Relaxed structures: CuGaSeTe

Biaxial strain was applied to CuGaSeTe in the (100) plane. Positive strain is tensile. Indices refer to the conventional cell of the ordered crystal (I212121). On the tetragonal axes of the simpler crystal in which Ga and Cu aren't told apart, (100) is of the type {110}. The atoms and the rest of the lattice relaxed, so that the only stress is the imposed one.

CuGaSeTe (I212121), relaxed in r2SCAN (our DFT code):
{"group": "I2_12_12_1", "cell": {"a": 5.819, "b": 5.845, "c": 11.54}, "sites": [["Cu", "4c", 0, 0.25, 0.1125], ["Ga", "4c", 0, 0.25, 0.6183], ["Se", "4b", 0.25, 0.4997, 0.5], ["Te", "4a", 0.2352, 0, 0.25]]}

CuGaSeTe (I212121), relaxed in PBEsol (our DFT code):
{"group": "I2_12_12_1", "cell": {"a": 5.777, "b": 5.792, "c": 11.505}, "sites": [["Cu", "4c", 0, 0.25, 0.112], ["Ga", "4c", 0, 0.25, 0.6184], ["Se", "4b", 0.25, 0.4956, 0], ["Te", "4a", 0.2313, 0, 0.25]]}

CuGaSeTe (I212121), relaxed in vdW-DF3-opt2 (Quantum ESPRESSO):
{"group": "I2_12_12_1", "cell": {"a": 5.828, "b": 5.847, "c": 11.608}, "sites": [["Cu", "4c", 0, 0.25, 0.1106], ["Ga", "4c", 0, 0.25, 0.6189], ["Se", "4b", 0.25, 0.4969, 0], ["Te", "4a", 0.2315, 0, 0.25]]}

CuGaSeTe (I212121), relaxed in r2SCAN+rVV10+SOC (our DFT code):
{"group": "I2_12_12_1", "cell": {"a": 5.791, "b": 5.814, "c": 11.489}, "sites": [["Cu", "4c", 0, 0.25, 0.112], ["Ga", "4c", 0, 0.25, 0.6183], ["Se", "4b", 0.25, 0.4997, 0], ["Te", "4a", 0.2344, 0, 0.25]]}

CuGaSeTe (I212121), relaxed in LDA (CP2K):
{"group": "I2_12_12_1", "cell": {"a": 5.751, "b": 5.764, "c": 11.444}, "sites": [["Cu", "4c", 0, 0.25, 0.1113], ["Ga", "4c", 0, 0.25, 0.6182], ["Se", "4b", 0.25, 0.4959, 0], ["Te", "4a", 0.2325, 0, 0.25]]}

CuGaSeTe (I212121), +0.8% biaxial strain in the (100) plane, relaxed in r2SCAN (our DFT code):
{"group": "I2_12_12_1", "cell": {"a": 5.767, "b": 5.891, "c": 11.634}, "sites": [["Cu", "4c", 0, 0.25, 0.1125], ["Ga", "4c", 0, 0.25, 0.6185], ["Se", "4b", 0.25, 0.4991, 0.5], ["Te", "4a", 0.2345, 0, 0.25]]}

CuGaSeTe (I212121), +0.8% biaxial strain in the (100) plane, relaxed in PBEsol (our DFT code):
{"group": "I2_12_12_1", "cell": {"a": 5.723, "b": 5.839, "c": 11.597}, "sites": [["Cu", "4c", 0, 0.25, 0.1119], ["Ga", "4c", 0, 0.25, 0.6186], ["Se", "4b", 0.25, 0.496, 0], ["Te", "4a", 0.2306, 0, 0.25]]}

CuGaSeTe (I212121), +0.8% biaxial strain in the (100) plane, relaxed in vdW-DF3-opt2 (Quantum ESPRESSO):
{"group": "I2_12_12_1", "cell": {"a": 5.773, "b": 5.893, "c": 11.7}, "sites": [["Cu", "4c", 0, 0.25, 0.1106], ["Ga", "4c", 0, 0.25, 0.6191], ["Se", "4b", 0.25, 0.4973, 0], ["Te", "4a", 0.2307, 0, 0.25]]}

CuGaSeTe (I212121), +0.8% biaxial strain in the (100) plane, relaxed in r2SCAN+rVV10+SOC (our DFT code):
{"group": "I2_12_12_1", "cell": {"a": 5.738, "b": 5.861, "c": 11.582}, "sites": [["Cu", "4c", 0, 0.25, 0.1119], ["Ga", "4c", 0, 0.25, 0.6185], ["Se", "4b", 0.25, 0.4998, 0.5], ["Te", "4a", 0.2337, 0, 0.25]]}

CuGaSeTe (I212121), +0.8% biaxial strain in the (100) plane, relaxed in HSE06 (VASP):
{"group": "I2_12_12_1", "cell": {"a": 5.785, "b": 5.934, "c": 11.637}, "sites": [["Cu", "4c", 0, 0.25, 0.1126], ["Ga", "4c", 0, 0.25, 0.6186], ["Se", "4b", 0.25, 0.493, 0.5], ["Te", "4a", 0.2382, 0, 0.25]]}

CuGaSeTe (I212121), +1.6% biaxial strain in the (100) plane, relaxed in r2SCAN (our DFT code):
{"group": "I2_12_12_1", "cell": {"a": 5.714, "b": 5.938, "c": 11.726}, "sites": [["Cu", "4c", 0, 0.25, 0.1124], ["Ga", "4c", 0, 0.25, 0.6187], ["Se", "4b", 0.25, 0.4986, 0.5], ["Te", "4a", 0.2339, 0, 0.25]]}

CuGaSeTe (I212121), +1.6% biaxial strain in the (100) plane, relaxed in PBEsol (our DFT code):
{"group": "I2_12_12_1", "cell": {"a": 5.669, "b": 5.885, "c": 11.689}, "sites": [["Cu", "4c", 0, 0.25, 0.1119], ["Ga", "4c", 0, 0.25, 0.6187], ["Se", "4b", 0.25, 0.4963, 0], ["Te", "4a", 0.2299, 0, 0.25]]}

CuGaSeTe (I212121), +1.6% biaxial strain in the (100) plane, relaxed in vdW-DF3-opt2 (Quantum ESPRESSO):
{"group": "I2_12_12_1", "cell": {"a": 5.718, "b": 5.94, "c": 11.793}, "sites": [["Cu", "4c", 0, 0.25, 0.1105], ["Ga", "4c", 0, 0.25, 0.6192], ["Se", "4b", 0.25, 0.4977, 0], ["Te", "4a", 0.2299, 0, 0.25]]}

CuGaSeTe (I212121), +1.6% biaxial strain in the (100) plane, relaxed in r2SCAN+rVV10+SOC (our DFT code):
{"group": "I2_12_12_1", "cell": {"a": 5.684, "b": 5.907, "c": 11.674}, "sites": [["Cu", "4c", 0, 0.25, 0.1118], ["Ga", "4c", 0, 0.25, 0.6187], ["Se", "4b", 0.25, 0.4992, 0.5], ["Te", "4a", 0.233, 0, 0.25]]}

CuGaSeTe (I212121), +1.6% biaxial strain in the (100) plane, relaxed in HSE06 (VASP):
{"group": "I2_12_12_1", "cell": {"a": 5.734, "b": 5.981, "c": 11.73}, "sites": [["Cu", "4c", 0, 0.25, 0.1124], ["Ga", "4c", 0, 0.25, 0.6189], ["Se", "4b", 0.25, 0.4922, 0.5], ["Te", "4a", 0.2376, 0, 0.25]]}

CuGaSeTe (I212121), +2.4% biaxial strain in the (100) plane, relaxed in r2SCAN (our DFT code):
{"group": "I2_12_12_1", "cell": {"a": 5.662, "b": 5.985, "c": 11.818}, "sites": [["Cu", "4c", 0, 0.25, 0.1123], ["Ga", "4c", 0, 0.25, 0.6189], ["Se", "4b", 0.25, 0.498, 0.5], ["Te", "4a", 0.2332, 0, 0.25]]}

CuGaSeTe (I212121), +2.4% biaxial strain in the (100) plane, relaxed in PBEsol (our DFT code):
{"group": "I2_12_12_1", "cell": {"a": 5.615, "b": 5.931, "c": 11.781}, "sites": [["Cu", "4c", 0, 0.25, 0.1119], ["Ga", "4c", 0, 0.25, 0.6188], ["Se", "4b", 0.25, 0.4966, 0], ["Te", "4a", 0.2291, 0, 0.25]]}

CuGaSeTe (I212121), +2.4% biaxial strain in the (100) plane, relaxed in vdW-DF3-opt2 (Quantum ESPRESSO):
{"group": "I2_12_12_1", "cell": {"a": 5.662, "b": 5.987, "c": 11.886}, "sites": [["Cu", "4c", 0, 0.25, 0.1104], ["Ga", "4c", 0, 0.25, 0.6194], ["Se", "4b", 0.25, 0.498, 0], ["Te", "4a", 0.2291, 0, 0.25]]}

CuGaSeTe (I212121), +2.4% biaxial strain in the (100) plane, relaxed in r2SCAN+rVV10+SOC (our DFT code):
{"group": "I2_12_12_1", "cell": {"a": 5.629, "b": 5.954, "c": 11.766}, "sites": [["Cu", "4c", 0, 0.25, 0.1117], ["Ga", "4c", 0, 0.25, 0.6189], ["Se", "4b", 0.25, 0.4987, 0.5], ["Te", "4a", 0.2323, 0, 0.25]]}

CuGaSeTe (I212121), +2.4% biaxial strain in the (100) plane, relaxed in HSE06 (VASP):
{"group": "I2_12_12_1", "cell": {"a": 5.69, "b": 6.029, "c": 11.822}, "sites": [["Cu", "4c", 0, 0.25, 0.1124], ["Ga", "4c", 0, 0.25, 0.6191], ["Se", "4b", 0.25, 0.4914, 0.5], ["Te", "4a", 0.2372, 0, 0.25]]}

CuGaSeTe (I212121), +2.4% biaxial strain in the (100) plane, relaxed in LDA (CP2K):
{"group": "I2_12_12_1", "cell": {"a": 5.59, "b": 5.902, "c": 11.719}, "sites": [["Cu", "4c", 0, 0.25, 0.1112], ["Ga", "4c", 0, 0.25, 0.6186], ["Se", "4b", 0.25, 0.4968, 0], ["Te", "4a", 0.2302, 0, 0.25]]}

CuGaSeTe (I212121), +2.4% biaxial strain in the (100) plane, other dimensions held, relaxed in r2SCAN (our DFT code):
{"group": "I2_12_12_1", "cell": {"a": 5.819, "b": 5.985, "c": 11.818}, "sites": [["Cu", "4c", 0, 0.25, 0.1134], ["Ga", "4c", 0, 0.25, 0.6184], ["Se", "4b", 0.25, 0.4981, 0.5], ["Te", "4a", 0.2356, 0, 0.25]]}

CuGaSeTe (I212121), +2.4% biaxial strain in the (100) plane, other dimensions held, relaxed in PBEsol (our DFT code):
{"group": "I2_12_12_1", "cell": {"a": 5.777, "b": 5.931, "c": 11.781}, "sites": [["Cu", "4c", 0, 0.25, 0.1127], ["Ga", "4c", 0, 0.25, 0.6185], ["Se", "4b", 0.25, 0.4962, 0], ["Te", "4a", 0.2311, 0, 0.25]]}

CuGaSeTe (I212121), +2.4% biaxial strain in the (100) plane, other dimensions held, relaxed in vdW-DF3-opt2 (Quantum ESPRESSO):
{"group": "I2_12_12_1", "cell": {"a": 5.829, "b": 5.987, "c": 11.886}, "sites": [["Cu", "4c", 0, 0.25, 0.1114], ["Ga", "4c", 0, 0.25, 0.619], ["Se", "4b", 0.25, 0.4973, 0], ["Te", "4a", 0.2313, 0, 0.25]]}

CuGaSeTe (I212121), +2.4% biaxial strain in the (100) plane, other dimensions held, relaxed in r2SCAN+rVV10+SOC (our DFT code):
{"group": "I2_12_12_1", "cell": {"a": 5.791, "b": 5.954, "c": 11.766}, "sites": [["Cu", "4c", 0, 0.25, 0.1127], ["Ga", "4c", 0, 0.25, 0.6184], ["Se", "4b", 0.25, 0.4989, 0.5], ["Te", "4a", 0.2346, 0, 0.25]]}

CuGaSeTe (I212121), +2.4% biaxial strain in the (100) plane, other dimensions held, relaxed in HSE06 (VASP):
{"group": "I2_12_12_1", "cell": {"a": 5.839, "b": 6.029, "c": 11.822}, "sites": [["Cu", "4c", 0, 0.25, 0.114], ["Ga", "4c", 0, 0.25, 0.6184], ["Se", "4b", 0.25, 0.491, 0.5], ["Te", "4a", 0.2402, 0, 0.25]]}
